Relaxed structures: Al3Ni2

In Al3Ni2, one Ni atom in 12 was replaced by Mg, Cr or Pb. All runs used one cell of 30 atoms, in which the atoms and the lattice relaxed.

Al3Ni2 (P-3m1), relaxed in PBEsol:
{"group": "P-3m1", "cell": {"a": 3.993, "c": 4.883}, "sites": [["Al", "1a", 0, 0, 0], ["Al", "2d", "1/3", "2/3", 0.6477], ["Ni", "2d", "1/3", "2/3", 0.1457]]}

Mg substituting for Ni in Al3Ni2 (P-3m1), 1 in 12, relaxed in PBEsol:
{"group": "P31m", "cell": {"a": 6.994, "c": 9.844}, "sites": [["Al", "1a", 0, 0, 0.3382], ["Al", "1a", 0, 0, 0.8138], ["Al", "2b", "1/3", "2/3", 0.331], ["Al", "2b", "1/3", "2/3", 0.822], ["Al", "3c", 0, 0.3353, 0.6761], ["Al", "3c", 0, 0.3629, 0.1812], ["Al", "3c", 0, 0.651, 0.9785], ["Al", "3c", 0, 0.6666, 0.5034], ["Mg", "1a", 0, 0, 0.0759], ["Ni", "1a", 0, 0, 0.575], ["Ni", "2b", "1/3", "2/3", 0.0733], ["Ni", "2b", "1/3", "2/3", 0.5757], ["Ni", "3c", 0, 0.3236, 0.9291], ["Ni", "3c", 0, 0.3349, 0.4293]]}

Cr substituting for Ni in Al3Ni2 (P-3m1), 1 in 12, spin-polarized, relaxed in PBEsol:
{"group": "P31m", "cell": {"a": 6.963, "c": 9.791}, "sites": [["Al", "1a", 0, 0, 0.1845], ["Al", "1a", 0, 0, 0.6738], ["Al", "2b", "1/3", "2/3", 0.176], ["Al", "2b", "1/3", "2/3", 0.6731], ["Al", "3c", 0, 0.3329, 0.4985], ["Al", "3c", 0, 0.3435, 0.0079], ["Al", "3c", 0, 0.6604, 0.8206], ["Al", "3c", 0, 0.6632, 0.3237], ["Cr", "1a", 0, 0, 0.9332], ["Ni", "1a", 0, 0, 0.4283], ["Ni", "2b", "1/3", "2/3", 0.4257], ["Ni", "2b", "1/3", "2/3", 0.9255], ["Ni", "3c", 0, 0.665, 0.5707], ["Ni", "3c", 0, 0.6732, 0.0718]]}

Pb substituting for Ni in Al3Ni2 (P-3m1), 1 in 12, relaxed in PBEsol:
{"group": "P31m", "cell": {"a": 7.047, "c": 9.868}, "sites": [["Al", "1a", 0, 0, 0.189], ["Al", "1a", 0, 0, 0.6495], ["Al", "2b", "1/3", "2/3", 0.1799], ["Al", "2b", "1/3", "2/3", 0.6664], ["Al", "3c", 0, 0.3352, 0.3243], ["Al", "3c", 0, 0.3857, 0.8182], ["Al", "3c", 0, 0.6454, 0.0293], ["Al", "3c", 0, 0.6655, 0.495], ["Ni", "1a", 0, 0, 0.4215], ["Ni", "2b", "1/3", "2/3", 0.4237], ["Ni", "2b", "1/3", "2/3", 0.9291], ["Ni", "3c", 0, 0.3209, 0.0725], ["Ni", "3c", 0, 0.3346, 0.5713], ["Pb", "1a", 0, 0, 0.9099]]}
